Computed properties of La3Li3Sb4 (I-43d)

This crystal was derived from La3Cu3Bi4 (I-43d) by replacing Cu by Li, then replacing Bi by Sb.

We optimised the atoms and lattice with plane-wave PBEsol in VASP, keeping the symmetry. We then ran the hybrid HSE06 (VASP) on the result. For comparison we relaxed it with the machine-learned potential MACE-MPA-0.

Computing times, on virtual CPUs of a shared Intel Xeon server
Method | k-points | One run
PBEsol (VASP) | 3×3×3 | 6.9 min on 2 CPUs
r2SCAN (VASP) | 3×3×3 | 4.6 min on 6 CPUs
SCAN+rVV10 (VASP) | 3×3×3 | 7.2 min on 8 CPUs
HSE06 (VASP) | 2×2×2 | 3.9 min on 16 CPUs
MACE-MPA-0 | n/a | under 1 s on 1 CPU
One run is the wall time to compute the 20-atom cell from scratch, at fixed geometry with those k-points, plus any analysis of its bands, orbitals and charges, which differs between methods.

Spin-orbit coupling is left out of the properties listed below, though the crystal holds Sb.

The crystal is cubic (I-43d). Its primitive cell in extended XYZ format, in Å:
20
Lattice="0 4.9438 -6.9916 0 4.9438 6.9916 6.9916 -4.9438 0" pbc="T T T"
Li 5.244 1.236 -5.244
Li 6.118 0 4.37
Li 1.748 3.708 -1.748
Li 4.37 0 -0.874
Li 2.622 2.472 2.622
Li 0.874 7.416 0.874
La 5.244 1.236 1.748
La 2.622 4.944 0.874
La 1.748 3.708 5.244
La 0.874 4.944 -4.37
La 6.118 -2.472 -0.874
La 4.37 2.472 -2.622
Sb 0 3.239 2.411
Sb 3.496 0.767 4.581
Sb 2.411 1.705 0
Sb 4.581 -0.767 -3.496
Sb 3.496 -1.705 1.085
Sb 0 5.711 -1.085
Sb 1.085 1.705 -3.496
Sb 5.907 4.177 0

At 0 K, MACE-MPA-0 finds no imaginary vibration at the zone centre.

Method | Band gap (eV) | Formation energy (eV/atom) | Volume per atom (Å³) | Bulk modulus (GPa)
PBEsol | 0.34 | −0.905 | 24.17 | n/a
HSE06 | 0.69 | n/a | n/a | n/a
MACE-MPA-0 | n/a | −0.866 | 25.75 | 39

In PBEsol the gap is nearly direct; the conduction edge is mainly La d.